PbCdBe2S4 (R3m)

This crystal was built from PbCdZn2Se4 (R3m; itself made from CdSe by substitution) by replacing Se by S, then replacing Zn by Be.

Structure relaxed by rVV10 in a DFT program.

Computing times, on virtual CPUs of a shared Intel Xeon (Granite Rapids) server
Method | k-points | One run
rVV10 | 11×11×11 | 5 min on 1 CPU
One run is the wall time to compute the 8-atom cell from scratch, at fixed geometry with those k-points, plus any analysis of its bands, orbitals and charges, which differs between methods.

A machine-learned potential finds that this structure, once disturbed, distorts and gains at least 50 meV per atom. Spin-orbit coupling is left out of the properties listed below, though the crystal holds Pb. The formation energy's elemental references include the S8 molecule. The geometry comes from the rVV10 functional, which tends to make lattice constants too large, by up to about 3%.

{"space_group": "R3m (No. 160, hexagonal axes)", "abc_angstrom": [3.761, 3.761, 41.819], "angles": [90, 90, 120], "sites": [["Be", "3a", 0, 0, 0.4949], ["Be", "3a", 0, 0, 0.7632], ["S", "3a", 0, 0, 0.3016], ["S", "3a", 0, 0, 0.5454], ["S", "3a", 0, 0, 0.8141], ["S", "3a", 0, 0, 0.0819], ["Cd", "3a", 0, 0, 0.2405], ["Pb", "3a", 0, 0, 0.0085]]}

Be has 4 S at 2.11 to 2.26 Å; Cd has 4 S at 2.48 to 2.56 Å; Pb has 4 S at 2.75 to 3.07 Å.

Band gap (eV): rVV10 gives 0.19
Formation energy (eV/atom): rVV10 gives −0.708
Volume per atom (Å³): rVV10 gives 21.35